Relaxed structures: VSn3S7Se

Biaxial strain was applied to VSn3S7Se in the (0001) plane. Positive strain is tensile. The atoms and the rest of the lattice relaxed, so that the only stress is the imposed one.

VSn3S7Se (P3m1), spin-polarized, unstable to distortion according to a learned potential, relaxed in rVV10:
{"group": "P3m1", "cell": {"a": 3.687, "c": 23.131}, "sites": [["S", "1b", "1/3", "2/3", 0.0705], ["S", "1b", "1/3", "2/3", 0.3257], ["S", "1b", "1/3", "2/3", 0.5535], ["S", "1b", "1/3", "2/3", 0.803], ["S", "1c", "2/3", "1/3", 0.1953], ["S", "1c", "2/3", "1/3", 0.4449], ["S", "1c", "2/3", "1/3", 0.6725], ["Se", "1c", "2/3", "1/3", 0.9324], ["Sn", "1a", 0, 0, 0.005], ["Sn", "1a", 0, 0, 0.2605], ["Sn", "1a", 0, 0, 0.7376], ["V", "1a", 0, 0, 0.4991]]}

VSn3S7Se (P3m1), -1% biaxial strain in the (0001) plane, spin-polarized, relaxed in rVV10:
{"group": "P3m1", "cell": {"a": 3.65, "c": 23.368}, "sites": [["S", "1b", "1/3", "2/3", 0.0703], ["S", "1b", "1/3", "2/3", 0.3252], ["S", "1b", "1/3", "2/3", 0.554], ["S", "1b", "1/3", "2/3", 0.8033], ["S", "1c", "2/3", "1/3", 0.1951], ["S", "1c", "2/3", "1/3", 0.4444], ["S", "1c", "2/3", "1/3", 0.6731], ["Se", "1c", "2/3", "1/3", 0.9324], ["Sn", "1a", 0, 0, 0.005], ["Sn", "1a", 0, 0, 0.2602], ["Sn", "1a", 0, 0, 0.738], ["V", "1a", 0, 0, 0.4991]]}

VSn3S7Se (P3m1), -2% biaxial strain in the (0001) plane, spin-polarized, relaxed in rVV10:
{"group": "P3m1", "cell": {"a": 3.613, "c": 23.614}, "sites": [["S", "1b", "1/3", "2/3", 0.0701], ["S", "1b", "1/3", "2/3", 0.3245], ["S", "1b", "1/3", "2/3", 0.5544], ["S", "1b", "1/3", "2/3", 0.8037], ["S", "1c", "2/3", "1/3", 0.1947], ["S", "1c", "2/3", "1/3", 0.444], ["S", "1c", "2/3", "1/3", 0.6738], ["Se", "1c", "2/3", "1/3", 0.9325], ["Sn", "1a", 0, 0, 0.0051], ["Sn", "1a", 0, 0, 0.2597], ["Sn", "1a", 0, 0, 0.7385], ["V", "1a", 0, 0, 0.4991]]}

VSn3S7Se (P3m1), -3% biaxial strain in the (0001) plane, spin-polarized, relaxed in rVV10:
{"group": "P3m1", "cell": {"a": 3.576, "c": 23.822}, "sites": [["S", "1b", "1/3", "2/3", 0.07], ["S", "1b", "1/3", "2/3", 0.3241], ["S", "1b", "1/3", "2/3", 0.5547], ["S", "1b", "1/3", "2/3", 0.804], ["S", "1c", "2/3", "1/3", 0.1944], ["S", "1c", "2/3", "1/3", 0.4437], ["S", "1c", "2/3", "1/3", 0.6743], ["Se", "1c", "2/3", "1/3", 0.9325], ["Sn", "1a", 0, 0, 0.005], ["Sn", "1a", 0, 0, 0.2594], ["Sn", "1a", 0, 0, 0.7388], ["V", "1a", 0, 0, 0.4991]]}

VSn3S7Se (P3m1), -3% biaxial strain in the (0001) plane, other dimensions held, spin-polarized, relaxed in rVV10:
{"group": "P3m1", "cell": {"a": 3.576, "c": 23.122}, "sites": [["S", "1b", "1/3", "2/3", 0.0718], ["S", "1b", "1/3", "2/3", 0.3257], ["S", "1b", "1/3", "2/3", 0.556], ["S", "1b", "1/3", "2/3", 0.8057], ["S", "1c", "2/3", "1/3", 0.1927], ["S", "1c", "2/3", "1/3", 0.4424], ["S", "1c", "2/3", "1/3", 0.6726], ["Se", "1c", "2/3", "1/3", 0.9308], ["Sn", "1a", 0, 0, 0.0051], ["Sn", "1a", 0, 0, 0.2593], ["Sn", "1a", 0, 0, 0.7388], ["V", "1a", 0, 0, 0.4991]]}
